Relaxed structures: NaAg2ScCl6

A uniaxial stress strained NaAg2ScCl6 along [1-100]. Positive strain is tensile. Indices refer to the conventional cell of the ordered crystal (R-3). The atoms and the rest of the lattice relaxed, so that the only stress is the imposed one.

NaAg2ScCl6 (R-3), -2% uniaxial strain along [1-100], relaxed in r2SCAN:
{"group": "P-1", "cell": {"a": 6.752, "b": 6.753, "c": 7.083, "alpha": 62.06, "beta": 62.27, "gamma": 61.36}, "sites": [["Ag", "2i", 0.2964, 0.2902, 0.114], ["Cl", "2i", 0.1338, 0.7225, 0.7435], ["Cl", "2i", 0.2729, 0.5982, 0.2553], ["Cl", "2i", 0.3998, 0.1279, 0.7452], ["Na", "1a", 0, 0, 0], ["Sc", "1h", 0.5, 0.5, 0.5]]}

NaAg2ScCl6 (R-3), -2% uniaxial strain along [1-100], relaxed in PBEsol:
{"group": "P-1", "cell": {"a": 6.686, "b": 6.686, "c": 7.018, "alpha": 62.03, "beta": 62.27, "gamma": 61.35}, "sites": [["Ag", "2i", 0.3023, 0.2977, 0.0938], ["Cl", "2i", 0.1275, 0.7198, 0.7432], ["Cl", "2i", 0.2753, 0.5888, 0.2558], ["Cl", "2i", 0.4096, 0.1209, 0.745], ["Na", "1a", 0, 0, 0], ["Sc", "1h", 0.5, 0.5, 0.5]]}

NaAg2ScCl6 (R-3), -1% uniaxial strain along [1-100], relaxed in r2SCAN:
{"group": "P-1", "cell": {"a": 6.797, "b": 6.798, "c": 7.095, "alpha": 61.63, "beta": 61.72, "gamma": 60.66}, "sites": [["Ag", "2i", 0.2953, 0.2923, 0.1158], ["Cl", "2i", 0.1318, 0.7231, 0.7446], ["Cl", "2i", 0.2748, 0.5987, 0.2548], ["Cl", "2i", 0.4003, 0.1289, 0.7454], ["Na", "1a", 0, 0, 0], ["Sc", "1h", 0.5, 0.5, 0.5]]}

NaAg2ScCl6 (R-3), -1% uniaxial strain along [1-100], relaxed in PBEsol:
{"group": "P-1", "cell": {"a": 6.731, "b": 6.732, "c": 7.028, "alpha": 61.63, "beta": 61.73, "gamma": 60.68}, "sites": [["Ag", "2i", 0.3013, 0.2989, 0.0965], ["Cl", "2i", 0.1255, 0.7205, 0.7442], ["Cl", "2i", 0.2773, 0.5893, 0.2552], ["Cl", "2i", 0.4097, 0.1224, 0.7453], ["Na", "1a", 0, 0, 0], ["Sc", "1h", 0.5, 0.5, 0.5]]}

NaAg2ScCl6 (R-3), +1% uniaxial strain along [1-100], relaxed in r2SCAN:
{"group": "P-1", "cell": {"a": 6.817, "b": 6.888, "c": 7.081, "alpha": 90.34, "beta": 118.69, "gamma": 119.66}, "sites": [["Ag", "2i", 0.4142, 0.7095, 0.1223], ["Cl", "2i", 0.1252, 0.4013, 0.2532], ["Cl", "2i", 0.1472, 0.2781, 0.7455], ["Cl", "2i", 0.468, 0.8684, 0.746], ["Na", "1a", 0, 0, 0], ["Sc", "1g", 0, 0.5, 0.5]]}

NaAg2ScCl6 (R-3), +1% uniaxial strain along [1-100], relaxed in PBEsol:
{"group": "P-1", "cell": {"a": 6.751, "b": 6.82, "c": 7.015, "alpha": 90.35, "beta": 118.67, "gamma": 119.66}, "sites": [["Ag", "2i", 0.4005, 0.7024, 0.1011], ["Cl", "2i", 0.132, 0.4108, 0.2535], ["Cl", "2i", 0.1562, 0.2807, 0.7452], ["Cl", "2i", 0.465, 0.8748, 0.7457], ["Na", "1a", 0, 0, 0], ["Sc", "1g", 0, 0.5, 0.5]]}

NaAg2ScCl6 (R-3), +2% uniaxial strain along [1-100], relaxed in r2SCAN:
{"group": "P-1", "cell": {"a": 6.792, "b": 6.933, "c": 7.057, "alpha": 90.69, "beta": 118.58, "gamma": 119.33}, "sites": [["Ag", "2i", 0.4151, 0.7123, 0.1247], ["Cl", "2i", 0.1259, 0.4018, 0.2519], ["Cl", "2i", 0.1481, 0.2797, 0.7453], ["Cl", "2i", 0.467, 0.8669, 0.7462], ["Na", "1a", 0, 0, 0], ["Sc", "1g", 0, 0.5, 0.5]]}

NaAg2ScCl6 (R-3), +2% uniaxial strain along [1-100], relaxed in PBEsol:
{"group": "P-1", "cell": {"a": 6.725, "b": 6.865, "c": 6.993, "alpha": 90.71, "beta": 118.56, "gamma": 119.32}, "sites": [["Ag", "2i", 0.4014, 0.7051, 0.103], ["Cl", "2i", 0.1328, 0.4113, 0.2522], ["Cl", "2i", 0.1569, 0.2823, 0.7449], ["Cl", "2i", 0.4638, 0.8732, 0.7461], ["Na", "1a", 0, 0, 0], ["Sc", "1g", 0, 0.5, 0.5]]}

NaAg2ScCl6 (R-3), +2% uniaxial strain along [1-100], other dimensions held, relaxed in r2SCAN:
{"group": "P-1", "cell": {"a": 6.843, "b": 6.946, "c": 7.116, "alpha": 61.1, "beta": 61.26, "gamma": 60.49}, "sites": [["Ag", "2i", 0.2959, 0.2899, 0.1231], ["Cl", "2i", 0.1317, 0.7186, 0.7458], ["Cl", "2i", 0.2785, 0.5968, 0.2525], ["Cl", "2i", 0.4018, 0.1322, 0.7468], ["Na", "1a", 0, 0, 0], ["Sc", "1h", 0.5, 0.5, 0.5]]}

NaAg2ScCl6 (R-3), +2% uniaxial strain along [1-100], other dimensions held, relaxed in PBEsol:
{"group": "P-1", "cell": {"a": 6.776, "b": 6.878, "c": 7.05, "alpha": 61.12, "beta": 61.28, "gamma": 60.49}, "sites": [["Ag", "2i", 0.3027, 0.297, 0.1015], ["Cl", "2i", 0.1254, 0.7159, 0.7453], ["Cl", "2i", 0.2816, 0.5871, 0.2526], ["Cl", "2i", 0.4112, 0.126, 0.7468], ["Na", "1a", 0, 0, 0], ["Sc", "1h", 0.5, 0.5, 0.5]]}
